Relaxed structures: CoPtSi2

Shear strain was applied to CoPtSi2 between [100] and [010]. The strain is the decrease of the right angle between them, in hundredths of a radian. Indices refer to the conventional cell of the ordered crystal (Pmc21). Only the atoms relaxed in the strained cells.

CoPtSi2 (Pmc21), relaxed in PBEsol (VASP):
{"group": "Pmc2_1", "cell": {"a": 3.369, "b": 5.891, "c": 5.264}, "sites": [["Co", "2b", 0.5, 0.452, 0.4943], ["Pt", "2a", 0, 0.0643, 0.4982], ["Si", "2a", 0, 0.3568, 0.1844], ["Si", "2b", 0.5, 0.1965, 0.8231]]}

CoPtSi2 (Pmc21), +1.12% shear strain between [100] and [010], relaxed in PBEsol (VASP):
{"group": "P2_1", "cell": {"a": 3.369, "b": 5.264, "c": 5.891, "beta": 90.64}, "sites": [["Co", "2a", 0.4994, 0.9943, 0.4521], ["Pt", "2a", 0.0003, 0.4982, 0.9357], ["Si", "2a", 0.0017, 0.1845, 0.6432], ["Si", "2a", 0.4978, 0.8231, 0.8035]]}

CoPtSi2 (Pmc21), +1.12% shear strain between [100] and [010], relaxed in r2SCAN (VASP):
{"group": "P2_1", "cell": {"a": 3.386, "b": 5.271, "c": 5.915, "beta": 90.64}, "sites": [["Co", "2a", 0.4993, 0.9966, 0.4551], ["Pt", "2a", 0.0003, 0.4973, 0.9357], ["Si", "2a", 0.0015, 0.1831, 0.6455], ["Si", "2a", 0.498, 0.823, 0.8035]]}

CoPtSi2 (Pmc21), +2.25% shear strain between [100] and [010], relaxed in PBEsol (VASP):
{"group": "P2_1", "cell": {"a": 3.37, "b": 5.264, "c": 5.891, "beta": 91.29}, "sites": [["Co", "2a", 0.4989, 0.9943, 0.4521], ["Pt", "2a", 0.0006, 0.4982, 0.9357], ["Si", "2a", 0.0034, 0.1846, 0.6432], ["Si", "2a", 0.4956, 0.823, 0.8035]]}

CoPtSi2 (Pmc21), +2.25% shear strain between [100] and [010], relaxed in r2SCAN (VASP):
{"group": "P2_1", "cell": {"a": 3.386, "b": 5.271, "c": 5.915, "beta": 91.29}, "sites": [["Co", "2a", 0.4986, 0.9966, 0.4551], ["Pt", "2a", 0.0006, 0.4973, 0.9357], ["Si", "2a", 0.0031, 0.1832, 0.6455], ["Si", "2a", 0.496, 0.8229, 0.8035]]}

CoPtSi2 (Pmc21), +3.38% shear strain between [100] and [010], relaxed in PBEsol (VASP):
{"group": "P2_1", "cell": {"a": 3.37, "b": 5.264, "c": 5.892, "beta": 91.94}, "sites": [["Co", "2a", 0.4983, 0.9943, 0.4522], ["Pt", "2a", 0.0008, 0.4982, 0.9358], ["Si", "2a", 0.0052, 0.1847, 0.6432], ["Si", "2a", 0.4934, 0.8228, 0.8034]]}

CoPtSi2 (Pmc21), +3.38% shear strain between [100] and [010], relaxed in r2SCAN (VASP):
{"group": "P2_1", "cell": {"a": 3.386, "b": 5.271, "c": 5.916, "beta": 91.94}, "sites": [["Co", "2a", 0.4979, 0.9966, 0.4552], ["Pt", "2a", 0.0009, 0.4973, 0.9357], ["Si", "2a", 0.0046, 0.1833, 0.6455], ["Si", "2a", 0.494, 0.8228, 0.8034]]}
